Relaxed structures: Au4GaSnSb2

Films of Au4GaSnSb2 with (100) faces were cut to different thicknesses. Each has the bulk's composition, and bare surfaces. Indices refer to the conventional cell of the ordered crystal (I4/mmm). On the tetragonal axes of the simpler crystal in which Ga and Sn aren't told apart, (100) is of the type {110}. The in-plane lattice was held at the bulk's, and all atoms relaxed.

Au4GaSnSb2 (I4/mmm), relaxed in PBEsol:
{"group": "I4/mmm", "cell": {"a": 5.592, "c": 11.137}, "sites": [["Au", "4c", 0, 0.5, 0], ["Au", "4e", 0, 0, 0.2367], ["Ga", "2a", 0, 0, 0], ["Sb", "4d", 0, 0.5, 0.25], ["Sn", "2b", 0, 0, 0.5]]}

The (100) surface of Au4GaSnSb2 (I4/mmm), 5.6 Å film, relaxed in r2SCAN:
16
Lattice="5.6348 0 0 0 11.2351 0 0 0 15.796" pbc="T T F"
Au 0 0 6.4
Sn 2.817 0 6.413
Sb 0 2.828 6.491
Au 2.817 2.935 6.542
Au 2.817 8.3 6.542
Sb 0 8.407 6.491
Au 0 5.618 6.643
Ga 2.817 5.618 6.762
Ga 0 0 9.034
Au 2.817 0 9.153
Au 0 2.682 9.254
Sb 2.817 2.79 9.305
Sb 2.817 8.445 9.305
Au 0 8.553 9.254
Sn 0 5.618 9.383
Au 2.817 5.618 9.396

The (100) surface of Au4GaSnSb2 (I4/mmm), 5.6 Å film, relaxed in PBEsol:
16
Lattice="5.5913 0 0 0 11.1382 0 0 0 15.796" pbc="T T F"
Au 0 0 6.417
Sn 2.796 0 6.5
Sb 0 2.805 6.515
Au 2.796 2.911 6.54
Au 2.796 8.227 6.54
Sb 0 8.334 6.515
Au 0 5.569 6.554
Ga 2.796 5.569 6.736
Ga 0 0 9.06
Au 2.796 0 9.242
Au 0 2.658 9.256
Sb 2.796 2.764 9.281
Sn 0 5.569 9.296
Sb 2.796 8.374 9.281
Au 0 8.48 9.256
Au 2.796 5.569 9.379

The (100) surface of Au4GaSnSb2 (I4/mmm), 8.4 Å film, relaxed in r2SCAN:
24
Lattice="5.6348 0 0 0 11.2351 0 0 0 18.592" pbc="T T F"
Au 2.817 2.941 6.393
Au 2.817 8.294 6.393
Au 0 0 6.531
Sn 2.817 0 6.534
Au 0 5.618 6.463
Sb 0 2.825 6.581
Sb 0 8.411 6.581
Ga 2.817 5.618 6.657
Ga 0 0 9.296
Au 2.817 0 9.296
Au 0 2.736 9.296
Sb 2.817 2.746 9.296
Sn 0 5.618 9.296
Au 2.817 5.618 9.296
Au 0 8.499 9.296
Sb 2.817 8.489 9.296
Ga 2.817 5.618 11.935
Sb 0 2.825 12.011
Sb 0 8.411 12.011
Au 0 0 12.061
Sn 2.817 0 12.058
Au 0 5.618 12.129
Au 2.817 2.941 12.199
Au 2.817 8.294 12.199

The (100) surface of Au4GaSnSb2 (I4/mmm), 8.4 Å film, relaxed in PBEsol:
24
Lattice="5.5913 0 0 0 11.1382 0 0 0 18.592" pbc="T T F"
Au 2.796 2.917 6.415
Au 2.796 8.222 6.415
Au 0 5.569 6.474
Au 0 0 6.553
Sn 2.796 0 6.552
Sb 0 2.797 6.6
Sb 0 8.341 6.6
Ga 2.796 5.569 6.67
Ga 0 0 9.296
Au 2.796 0 9.296
Au 0 2.702 9.296
Sb 2.796 2.741 9.296
Sn 0 5.569 9.296
Au 2.796 5.569 9.296
Au 0 8.436 9.296
Sb 2.796 8.397 9.296
Ga 2.796 5.569 11.922
Au 0 0 12.039
Sn 2.796 0 12.04
Sb 0 2.797 11.992
Sb 0 8.341 11.992
Au 0 5.569 12.118
Au 2.796 2.917 12.177
Au 2.796 8.222 12.177

The (100) surface of Au4GaSnSb2 (I4/mmm), 11.2 Å film, relaxed in r2SCAN:
32
Lattice="5.6348 0 0 0 11.2351 0 0 0 21.388" pbc="T T F"
Au 2.817 2.95 6.19
Au 2.817 8.285 6.19
Sb 0 2.813 6.426
Sb 0 8.422 6.426
Au 0 5.618 6.516
Sn 2.817 0 6.559
Au 0 0 6.707
Ga 2.817 5.618 6.728
Au 0 2.725 9.159
Au 0 8.51 9.159
Ga 0 0 9.332
Au 2.817 0 9.304
Sn 0 5.618 9.261
Au 2.817 5.618 9.362
Sb 2.817 2.793 9.47
Sb 2.817 8.442 9.47
Sb 0 2.825 11.918
Sb 0 8.41 11.918
Au 0 0 12.026
Sn 2.817 0 12.127
Au 0 5.618 12.084
Ga 2.817 5.618 12.056
Au 2.817 2.893 12.229
Au 2.817 8.343 12.229
Ga 0 0 14.66
Au 2.817 5.618 14.681
Sn 0 5.618 14.829
Au 2.817 0 14.872
Sb 2.817 2.805 14.962
Sb 2.817 8.43 14.962
Au 0 2.668 15.198
Au 0 8.568 15.198

The (100) surface of Au4GaSnSb2 (I4/mmm), 11.2 Å film, relaxed in PBEsol:
32
Lattice="5.5913 0 0 0 11.1382 0 0 0 21.388" pbc="T T F"
Au 2.796 2.94 6.327
Au 2.796 8.198 6.327
Sn 2.796 0 6.549
Sb 0 2.788 6.509
Sb 0 8.351 6.509
Au 0 0 6.623
Au 0 5.569 6.578
Ga 2.796 5.569 6.831
Ga 0 0 9.25
Au 0 2.681 9.216
Au 0 8.457 9.216
Au 2.796 0 9.275
Sn 0 5.569 9.324
Sb 2.796 2.767 9.405
Sb 2.796 8.371 9.405
Au 2.796 5.569 9.464
Au 0 0 11.924
Sb 0 2.802 11.983
Sb 0 8.336 11.983
Sn 2.796 0 12.064
Au 0 5.569 12.113
Ga 2.796 5.569 12.138
Au 2.796 2.888 12.172
Au 2.796 8.25 12.172
Ga 0 0 14.557
Au 2.796 0 14.811
Sn 0 5.569 14.839
Au 2.796 5.569 14.765
Sb 2.796 2.782 14.879
Sb 2.796 8.357 14.879
Au 0 2.629 15.061
Au 0 8.509 15.061

The (100) surface of Au4GaSnSb2 (I4/mmm), 14.0 Å film, relaxed in r2SCAN:
40
Lattice="5.6348 0 0 0 11.2351 0 0 0 24.184" pbc="T T F"
Sb 0 2.812 6.435
Au 2.817 2.965 6.356
Au 2.817 8.271 6.356
Sb 0 8.423 6.435
Au 0 5.618 6.511
Au 0 0 6.587
Sn 2.817 0 6.567
Ga 2.817 5.618 6.788
Au 0 2.703 9.183
Sb 2.817 2.784 9.244
Au 0 8.532 9.183
Sb 2.817 8.451 9.244
Ga 0 0 9.347
Au 2.817 0 9.307
Sn 0 5.618 9.291
Au 2.817 5.618 9.432
Au 0 0 12.092
Sn 2.817 0 12.092
Sb 0 2.811 12.092
Au 2.817 2.95 12.092
Au 0 5.618 12.092
Ga 2.817 5.618 12.092
Au 2.817 8.285 12.092
Sb 0 8.424 12.092
Ga 0 0 14.837
Au 2.817 5.618 14.752
Au 2.817 0 14.877
Sb 2.817 2.784 14.94
Sn 0 5.618 14.893
Sb 2.817 8.451 14.94
Au 0 2.703 15.001
Au 0 8.532 15.001
Ga 2.817 5.618 17.396
Au 0 0 17.597
Sn 2.817 0 17.617
Sb 0 2.812 17.749
Au 0 5.618 17.673
Sb 0 8.423 17.749
Au 2.817 2.965 17.828
Au 2.817 8.271 17.828

The (100) surface of Au4GaSnSb2 (I4/mmm), 14.0 Å film, relaxed in PBEsol:
40
Lattice="5.5913 0 0 0 11.1382 0 0 0 24.184" pbc="T T F"
Au 2.796 2.935 6.39
Au 2.796 8.204 6.39
Sb 0 2.789 6.477
Au 0 5.569 6.53
Sb 0 8.349 6.477
Au 0 0 6.63
Sn 2.796 0 6.607
Ga 2.796 5.569 6.817
Au 0 2.673 9.205
Au 0 8.466 9.205
Au 2.796 0 9.333
Sb 2.796 2.768 9.254
Sn 0 5.569 9.306
Sb 2.796 8.37 9.254
Ga 0 0 9.366
Au 2.796 5.569 9.453
Au 0 0 12.092
Sn 2.796 0 12.092
Sb 0 2.785 12.092
Au 2.796 2.931 12.092
Au 0 5.569 12.092
Ga 2.796 5.569 12.092
Au 2.796 8.207 12.092
Sb 0 8.353 12.092
Au 2.796 5.569 14.732
Ga 0 0 14.818
Au 2.796 0 14.851
Sb 2.796 2.768 14.93
Sn 0 5.569 14.878
Sb 2.796 8.37 14.93
Au 0 2.673 14.979
Au 0 8.466 14.979
Ga 2.796 5.569 17.367
Au 0 0 17.554
Sn 2.796 0 17.577
Sb 0 2.789 17.707
Au 0 5.569 17.654
Sb 0 8.349 17.707
Au 2.796 2.935 17.795
Au 2.796 8.204 17.795
